Pd6HfGe4 (P-6m2)

This crystal was modelled from Ni6HfGe4 (P-6m2) by replacing Ni by Pd.

The geometry is from r2SCAN (our DFT code, 500 eV cutoff) under symmetry constraints. Values from the hybrid HSE06 (our DFT code), PBEsol (our DFT code) and the machine-learned potential PET-OMat-S follow a separate relaxation.

Computing times, on virtual CPUs of a shared AMD EPYC server
Method | k-points | One run
r2SCAN (our DFT code) | 5×5×8 | 76 s on 1 CPU
PBEsol (our DFT code) | 5×5×8 | 42 s on 1 CPU
r2SCAN (our DFT code, second run) | 5×5×8 | 50 s on 1 CPU
HSE06 (our DFT code) | 5×5×8 | 2.5 min on 8 CPUs
PET-OMat-S | n/a | under 1 s on 1 CPU
One run is the wall time to compute the 11-atom cell from scratch, at fixed geometry with those k-points, plus any analysis of its bands, orbitals and charges, which differs between methods.

r2SCAN: This metal's shear constants change too much with the k-mesh or smearing to give. HSE06 tends to make a metal's bands too wide and its moments too large, so a GGA is often nearer to measurement. The density of states is a broadened average over interpolated bands, and can be 20% or more from the value at the Fermi level itself.

The crystal is hexagonal (P-6m2). Its primitive cell in extended XYZ format, in Å:
11
Lattice="7.5456 0 0 -3.7728 6.5347 0 0 0 3.5437" pbc="T T T"
Pd 2.283 3.039 0
Pd 5.263 3.039 0
Pd 3.773 0.458 0
Pd -1.638 5.302 1.772
Pd 1.638 5.302 1.772
Pd 0 2.465 1.772
Ge 0 4.356 0
Ge 5.459 1.205 1.772
Ge 2.086 1.205 1.772
Ge 3.773 4.126 1.772
Hf 0 0 0

Property | r2SCAN | HSE06 | PBEsol | PET-OMat-S
Formation energy (eV/atom) | −0.520 | −0.691 | −0.580 | −0.537
Volume per atom (Å³) | 15.89 | 15.78 | 15.58 | 16.29
Bulk modulus (GPa) | 161 | n/a | 172 | 147
Density of states within 0.4 eV of E_F (states/eV per atom) | 0.33 | 0.25 | 0.36 | n/a
Shear modulus (GPa) | n/a | n/a | 40 | 32
Debye temperature from elasticity (K) | n/a | n/a | 262 | 234
Highest phonon at Γ (cm⁻¹) | n/a | n/a | 272 | 259

It has no band gap in r2SCAN. It has none in HSE06 either. VdW-DF2 in the program VASP disagrees on the volume per atom, giving 18.17 Å³.

At 0 K, PBEsol finds no imaginary vibration at the zone centre.